Relaxed structures: Cu8P

Films of Cu8P were cut with (100) or (110) faces. Each has the bulk's composition, and bare surfaces. The in-plane lattice was held at the bulk's, and all atoms relaxed.

Cu8P (I4/mmm), relaxed in PBEsol:
{"group": "I4/mmm", "cell": {"a": 7.561, "c": 3.592}, "sites": [["Cu", "8h", 0.1656, 0.1656, 0.5], ["Cu", "8i", 0, 0.3326, 0], ["P", "2a", 0, 0, 0]]}

The (100) surface of Cu8P (I4/mmm), 7.6 Å film, relaxed in r2SCAN:
18
Lattice="7.5919 0 0 0 3.613 0 0 0 19.3119" pbc="T T F"
Cu 0 0 6.627
Cu 2.517 0 6.568
Cu 5.074 0 6.568
P 3.796 1.806 7.125
Cu 1.296 1.806 7.739
Cu 6.296 1.806 7.739
Cu 0 0 9.049
Cu 2.545 0 9.062
Cu 5.047 0 9.062
Cu 1.251 1.806 10.25
Cu 6.341 1.806 10.25
Cu 3.796 1.806 10.262
Cu 2.5 0 11.573
Cu 5.092 0 11.573
P 0 0 12.187
Cu 1.279 1.806 12.744
Cu 3.796 1.806 12.685
Cu 6.313 1.806 12.744

The (100) surface of Cu8P (I4/mmm), 7.6 Å film, relaxed in PBEsol:
18
Lattice="7.5612 0 0 0 3.5917 0 0 0 19.3119" pbc="T T F"
Cu 0 0 6.643
Cu 2.514 0 6.588
Cu 5.047 0 6.588
P 3.781 1.796 7.255
Cu 1.284 1.796 7.752
Cu 6.277 1.796 7.752
Cu 0 0 9.074
Cu 2.536 0 9.057
Cu 5.025 0 9.057
Cu 3.781 1.796 10.238
Cu 1.245 1.796 10.254
Cu 6.316 1.796 10.254
Cu 2.497 0 11.559
Cu 5.065 0 11.559
P 0 0 12.057
Cu 1.267 1.796 12.724
Cu 3.781 1.796 12.669
Cu 6.294 1.796 12.724
